Relaxed structures: Ag2FBr

Hydrostatic pressure was applied to Ag2FBr. The atoms and the lattice relaxed at each pressure.

Ag2FBr (Amm2), unstable to distortion according to a learned potential, relaxed in PBEsol (GPAW) (doubtful: the cell's symmetry or starting geometry may have kept it from a lower structure):
{"group": "Amm2", "cell": {"a": 3.737, "b": 3.515, "c": 11.501}, "sites": [["Ag", "2a", 0, 0, 0.5641], ["Ag", "2b", 0.5, 0, 0.3821], ["Br", "2b", 0.5, 0, 0.1519], ["F", "2a", 0, 0, 0.9019]]}

Ag2FBr (Amm2), at 4 GPa, relaxed in PBEsol (GPAW):
{"group": "Amm2", "cell": {"a": 3.875, "b": 3.705, "c": 9.502}, "sites": [["Ag", "2a", 0, 0, 0.6173], ["Ag", "2b", 0.5, 0, 0.3993], ["Br", "2b", 0.5, 0, 0.1235], ["F", "2a", 0, 0, 0.8599]]}

Ag2FBr (Amm2), at 12 GPa, relaxed in PBEsol (GPAW) (doubtful):
{"group": "Amm2", "cell": {"a": 3.834, "b": 3.563, "c": 9.26}, "sites": [["Ag", "2a", 0, 0, 0.6149], ["Ag", "2b", 0.5, 0, 0.3979], ["Br", "2b", 0.5, 0, 0.124], ["F", "2a", 0, 0, 0.8632]]}
